Relaxed structures: NiP2O6

Films of NiP2O6 with (11-20) faces were cut to different thicknesses. Each has the bulk's composition, and bare surfaces. Indices refer to the conventional cell of the ordered crystal (P-31m). The in-plane lattice was held at the bulk's, and all atoms relaxed.

The (11-20) surface of NiP2O6 (P-31m), 6.7 Å film, spin-polarized, not the ground state, relaxed in PBEsol (VASP):
27
Lattice="4.3579 0 0 0 7.7662 0 0 0 19.1423" pbc="T T F"
O 1.697 2.257 6.262
O 1.697 5.509 6.262
O 1.296 0 6.706
Ni 1.128 3.883 6.901
P 2.099 1.266 7.393
P 2.099 6.5 7.393
O 3.209 0 7.74
O 3.101 2.375 8.195
O 3.101 5.391 8.195
O 1.195 1.386 8.754
O 1.195 6.38 8.754
O 1.263 3.883 8.918
Ni 0 0 9.571
P 2.179 2.578 9.571
P 2.179 5.188 9.571
O 3.095 3.883 10.224
O 3.163 1.386 10.388
O 3.163 6.38 10.388
O 1.257 2.375 10.947
O 1.257 5.391 10.947
O 1.149 0 11.402
P 2.259 1.266 11.75
P 2.259 6.5 11.75
Ni 3.23 3.883 12.242
O 3.062 0 12.437
O 2.661 2.257 12.88
O 2.661 5.509 12.88

The (11-20) surface of NiP2O6 (P-31m), 9.0 Å film, spin-polarized, not the ground state, relaxed in PBEsol (VASP):
36
Lattice="4.3579 0 0 0 7.7662 0 0 0 21.3842" pbc="T T F"
O 1.668 2.249 6.269
O 1.668 5.517 6.269
O 1.236 0 6.737
Ni 1.124 3.883 6.899
P 2.064 1.26 7.403
P 2.064 6.507 7.403
O 3.171 0 7.732
O 3.118 2.343 8.175
O 3.118 5.423 8.175
O 1.188 1.407 8.777
O 1.188 6.359 8.777
O 1.314 3.883 8.908
Ni 4.313 0 9.582
P 2.242 2.582 9.556
P 2.242 5.185 9.556
O 3.176 3.883 10.135
O 3.099 1.4 10.425
O 3.099 6.367 10.425
O 1.259 2.483 10.959
O 1.259 5.283 10.959
O 1.182 0 11.249
P 2.116 1.302 11.828
Ni 0.045 3.883 11.802
P 2.116 6.465 11.828
O 3.044 0 12.477
O 3.17 2.476 12.607
O 3.17 5.29 12.607
O 1.24 1.54 13.209
O 1.24 6.226 13.209
O 1.187 3.883 13.652
P 2.293 2.623 13.982
P 2.293 5.143 13.982
Ni 3.234 0 14.485
O 3.122 3.883 14.647
O 2.69 1.634 15.115
O 2.69 6.132 15.115
